Magnetic moments of EuVSi3 (P63/mmc)

The starting structure is that of NdCrGe3 (P63/mmc), with Nd replaced by Eu, Cr replaced by V, and Ge replaced by Si.

VASP relaxed the atoms and the lattice in PBE+U, with PBE PAW potentials (Si, V_pv, Eu), a 520 eV cutoff, Gaussian smearing of 0.1 eV, U = 6 eV on Eu f and 5×5×5 k-points along the computed cell's own vectors. The spins are collinear and spin–orbit coupling is left out, so no moment has an orbital part. An atom's moment is the part within a sphere round it, so the atoms' moments needn't add up to the cell's. In a test, a search of spin orders like the one below ended with antiparallel spins for three in four known antiferromagnets, and with parallel ones for seven in eight ferromagnets.

Computing times, on virtual CPUs of a shared Intel Xeon server
Method | k-points | Work | Runs | Total CPU time
PBE+U (VASP) | 5×5×5 | 1 cell of 10 atoms, relaxed | 6 | 1.9 h
A total includes any relaxation, mostly from another method's geometry, and further runs for band edges, spin states, other properties or references, whose cells and meshes can differ.

The PBE+U formation energy is against the pure elements, each relaxed by the same method, and has no fitted corrections. In a test on known compounds, such values lay typically 0.05 eV per atom from measured enthalpies, and over 0.18 in one case of ten. It doesn't show whether the crystal is stable against other compounds.

The crystal is hexagonal (P63/mmc). Its 10-atom cell in extended XYZ format, in Å:
10
Lattice="6.0509 0 0 -3.0255 5.2403 0 0 0 5.6222" pbc="T T T"
Si 3.025 3.165 4.217
Si 1.797 1.038 4.217
Si 4.254 1.038 4.217
Si 0 2.075 1.406
Si 1.228 4.203 1.406
Si -1.228 4.203 1.406
V 0 0 0
V 0 0 2.811
Eu 3.025 1.747 1.406
Eu 0 3.494 4.217

Spin moments in μB, in the same order of atoms:
PBE+U: 0.00 0.00 0.00 0.00 0.00 0.00 0.00 0.00 6.64 −6.64

Property | Method and value
Net spin moment of the 10-atom cell | PBE+U gives 0.00 μB
Formation energy | PBE+U gives −0.400 eV/atom
Volume | PBE+U gives 17.83 Å³ per atom

In PBE+U the state given has antiparallel spins that cancel, and no gap or one of under 0.1 eV. Its spins started with sizes of 7 μB on Eu. The crystal was first relaxed from a start with the spin of Eu opposed to those of the 3d metals, and two other patterns of signs were then tried at that geometry. The lower lay 2 meV per atom of Eu below the first state, so it was relaxed in its turn and is the one given. The first had parallel spins, with a net moment of 13.71 μB for this cell. So small a difference leaves the true order open. The relaxation kept the symmetry of the atoms and their starting spins. Any distortions of under 0.02 Å were then averaged out.